Relaxed structures: CrTe

Films of CrTe with (10-10) faces were cut to different thicknesses. Each has the bulk's composition, and bare surfaces. The in-plane lattice was held at the bulk's, and all atoms relaxed.

CrTe (P63/mmc), spin-polarized, relaxed in PBE (VASP):
{"group": "P6_3/mmc", "cell": {"a": 4.128, "c": 6.293}, "sites": [["Cr", "2a", 0, 0, 0], ["Te", "2d", "1/3", "2/3", 0.75]]}

The (10-10) surface of CrTe (P63/mmc), 3.6 Å film, spin-polarized, relaxed in PBE (VASP):
4
Lattice="4.1281 0 0 0 6.2933 0 0 0 15.3767" pbc="T T F"
Te 0 4.72 6.611
Cr 2.064 0 7.688
Cr 2.064 3.147 7.688
Te 0 1.573 8.765

The (10-10) surface of CrTe (P63/mmc), 7.1 Å film, spin-polarized, relaxed in PBE (VASP):
8
Lattice="4.1281 0 0 0 6.2933 0 0 0 18.9417" pbc="T T F"
Te 0 4.72 6.505
Cr 2.064 3.236 7.753
Cr 2.064 6.203 7.753
Te 0 1.573 8.716
Te 2.064 4.72 10.225
Cr 0 0.09 11.189
Cr 0 3.057 11.189
Te 2.064 1.573 12.437

The (10-10) surface of CrTe (P63/mmc), 10.7 Å film, spin-polarized, relaxed in PBE (VASP):
12
Lattice="4.1281 0 0 0 6.2933 0 0 0 22.5067" pbc="T T F"
Te 0 4.72 6.467
Cr 2.064 3.22 7.698
Cr 2.064 6.22 7.698
Te 0 1.573 8.768
Te 2.064 4.72 10.127
Cr 0 0 11.253
Cr 0 3.147 11.253
Te 2.064 1.573 12.379
Te 0 4.72 13.738
Cr 2.064 0.073 14.808
Cr 2.064 3.074 14.808
Te 0 1.573 16.04

The (10-10) surface of CrTe (P63/mmc), 14.3 Å film, spin-polarized, relaxed in PBE (VASP):
16
Lattice="4.1281 0 0 0 6.2933 0 0 0 26.0717" pbc="T T F"
Te 0 4.72 6.456
Cr 2.064 3.221 7.691
Cr 2.064 6.219 7.691
Te 0 1.573 8.76
Te 2.064 4.72 10.113
Cr 0 0.012 11.223
Cr 0 3.135 11.223
Te 2.064 1.573 12.429
Te 0 4.72 13.643
Cr 2.064 3.158 14.848
Cr 2.064 6.282 14.848
Te 0 1.573 15.959
Te 2.064 4.72 17.311
Cr 0 0.074 18.381
Cr 0 3.072 18.381
Te 2.064 1.573 19.615
